Tetragonal Ru2Co3Ag from first principles

Ru2Co3Ag was built from Fe2Ni3Cu (P4/mmm) by replacing Cu by Ag, then replacing Fe by Ru, then replacing Ni by Co.

Method
Structure relaxed by r2SCAN in our DFT code. Also run on that structure: MS2 (VASP). Relaxed separately: the hybrid HSE06 (our DFT code) and the machine-learned potential MACE-MPA-0.

Computing times, on virtual CPUs of a shared AMD EPYC server
Method | k-points | One run
r2SCAN (our DFT code) | 15×15×4 | 2 min on 1 CPU
r2SCAN+SOC (VASP) | 15×15×4 | not given
MS2 (VASP) | 15×15×4 | not given
r2SCAN-L (VASP) | 15×15×4 | not given
HSE06 (our DFT code) | 12×12×3 | 40 s on 8 CPUs
MACE-MPA-0 | n/a | under 1 s on 1 CPU
One run is the wall time to compute the 6-atom cell from scratch, at fixed geometry with those k-points, plus any analysis of its bands, orbitals and charges, which differs between methods.

r2SCAN tends to overstate a metal's moments. HSE06 tends to make a metal's bands too wide and its moments too large, so a GGA is often nearer to measurement. The density of states is a broadened average over interpolated bands, and can be 20% or more from the value at the Fermi level itself. The spins were started parallel, and another order may lie lower.

Properties
Property | Method and value
Formation energy (eV/atom) | r2SCAN gives 0.308, MACE-MPA-0 gives 0.268
Spin moment per atom (μB) | r2SCAN gives 1.07, HSE06 gives 1.64, MS2 gives 0.93
Volume per atom (Å³) | r2SCAN gives 13.06, MACE-MPA-0 gives 13.11
Bulk modulus (GPa) | MACE-MPA-0 gives 172
Density of states at E_F (states/eV per atom) | r2SCAN gives 0.98, HSE06 gives 0.33, MS2 gives 0.98
Highest phonon at Γ (cm⁻¹) | r2SCAN gives 248, MACE-MPA-0 gives 198

It has no band gap in r2SCAN, and the states at the Fermi level are mainly Co d and Ru d. It has none in HSE06 either. LDA in the program VASP disagrees on the spin moment per atom, giving 0.00 μB. All-electron PBEsol in the program FLEUR disagrees on the density of states at E_F, giving 1.51 states/eV per atom.

Stability
At 0 K, r2SCAN finds no imaginary vibration at the zone centre. In r2SCAN it is unstable against its elements.

Structure
Tetragonal, P4/mmm (No. 123), with a = 2.638 Å, c = 11.260 Å
Ru 2g (0, 0, 0.1593)
Co 1c (1/2, 1/2, 0), 2h (1/2, 1/2, 0.3170)
Ag 1b (0, 0, 1/2)